Relaxed structures: Sn4SiGe3

In Sn4SiGe3, every Sn atom was replaced by Mg, Pt or Pb. Each began in the structure of Sn4SiGe3, and the atoms and the lattice relaxed within its symmetry.

Sn4SiGe3 (Pm), relaxed in PBE (VASP):
{"group": "Pm", "cell": {"a": 7.199, "b": 4.332, "c": 7.536, "beta": 90.01}, "sites": [["Ge", "1b", 0.4538, 0.5, 0.1672], ["Ge", "1b", 0.575, 0.5, 0.8469], ["Ge", "1b", 0.9246, 0.5, 0.8386], ["Si", "1a", 0.5501, 0, 0.3201], ["Sn", "1a", 0.0523, 0, 0.6768], ["Sn", "1a", 0.4511, 0, 0.6654], ["Sn", "1a", 0.9148, 0, 0.3292], ["Sn", "1b", 0.0784, 0.5, 0.1557]]}

Pt4SiGe3 (Pm), unstable to distortion according to a learned potential, relaxed in PBE (VASP):
{"group": "Pm", "cell": {"a": 5.525, "b": 3.777, "c": 7.133, "beta": 99.01}, "sites": [["Ge", "1b", 0.4309, 0.5, 0.7818], ["Ge", "1b", 0.524, 0.5, 0.1367], ["Ge", "1b", 0.9572, 0.5, 0.8633], ["Pt", "1a", 0.1621, 0, 0.6358], ["Pt", "1a", 0.397, 0, 0.3132], ["Pt", "1a", 0.6849, 0, 0.6821], ["Pt", "1b", 0.0042, 0.5, 0.2239], ["Si", "1a", 0.8398, 0, 0.3632]]}
